Relaxed structures: Ge2SiN4

In Ge2SiN4, one Ge atom in 8 (site 1 of 2) was replaced by Ga or In. All runs used one cell of 28 atoms, in which the atoms and the lattice relaxed.

Ge2SiN4 (Cc), relaxed in PBE (Quantum ESPRESSO):
{"group": "Cc", "cell": {"a": 6.787, "b": 9.525, "c": 5.834, "beta": 125.44}, "sites": [["Ge", "4a", 0.2469, 0.3751, 0.2448], ["Ge", "4a", 0.4425, 0.3116, 0.8832], ["N", "4a", 0.01, 0.0026, 0.9464], ["N", "4a", 0.2246, 0.2808, 0.504], ["N", "4a", 0.3091, 0.2404, 0.0624], ["N", "4a", 0.4567, 0.0261, 0.4871], ["Si", "4a", 0.3102, 0.0597, 0.1221]]}

Ga substituting for Ge (site 1 of 2) in Ge2SiN4 (Cc), 1 in 8, relaxed in PBE (Quantum ESPRESSO):
28
Lattice="0.0162 -4.7638 -4.7569 0.0131 4.7642 -4.7573 6.8334 -0.0022 -0.0209" pbc="T T T"
N 3.253 0.101 -9.23
Ge 6.852 0.567 -7.699
N 3.728 2.173 -7.25
N 5.322 -0.296 -7.133
N 1.512 -0.129 -6.88
Si 1.717 -1.814 -6.579
Ga 2.583 1.202 -5.995
Ge 5.137 -0.579 -5.316
Ge 1.704 4.181 -5.293
N 4.893 -2.408 -5.055
N 1.44 2.391 -4.978
N 1.982 -2.132 -4.833
N 5.379 2.628 -4.833
N 0.204 -4.44 -4.736
N 3.64 0.261 -4.72
N 6.667 0.088 -4.481
Si 3.454 -2.936 -4.185
Si 0.015 1.821 -4.174
Ge 0.885 -1.193 -3.596
Ge 4.265 3.569 -3.607
Ge 3.433 0.557 -2.939
N 6.604 -2.36 -2.651
N 3.163 2.39 -2.647
N 1.908 -0.298 -2.35
N 0.247 2.11 -2.435
N 4.952 -0.092 -2.077
Si 5.137 -1.817 -1.828
Ge 5.985 1.192 -1.235

In substituting for Ge (site 1 of 2) in Ge2SiN4 (Cc), 1 in 8, relaxed in PBE (Quantum ESPRESSO):
28
Lattice="0.0193 -4.7915 -4.7834 0.0252 4.7919 -4.7839 6.9199 0.0041 -0.0319" pbc="T T T"
N 3.302 0.131 -9.273
Ge 6.896 0.562 -7.766
N 5.357 -0.284 -7.174
N 1.457 -0.217 -7.005
Si 1.715 -1.868 -6.655
In 2.629 1.229 -6.061
Ge 5.252 -0.593 -5.339
Ge 1.714 4.263 -5.28
N 4.971 -2.418 -5.144
N 2.025 -2.133 -4.89
N 1.401 2.497 -4.915
N 5.429 2.639 -4.868
N 0.196 -4.419 -4.76
N 3.749 0.171 -4.667
N 6.791 0.098 -4.522
Si 3.534 -2.914 -4.263
Si 6.907 1.844 -4.207
Ge 0.931 -1.199 -3.614
Ge 4.299 3.59 -3.631
Ge 3.504 0.518 -2.907
N 6.728 -2.37 -2.664
N 3.189 2.375 -2.685
N 3.859 -2.518 -2.611
N 0.234 2.083 -2.444
N 1.952 -0.322 -2.333
N 5.043 -0.085 -2.064
Si 5.25 -1.801 -1.857
Ge 6.064 1.207 -1.255
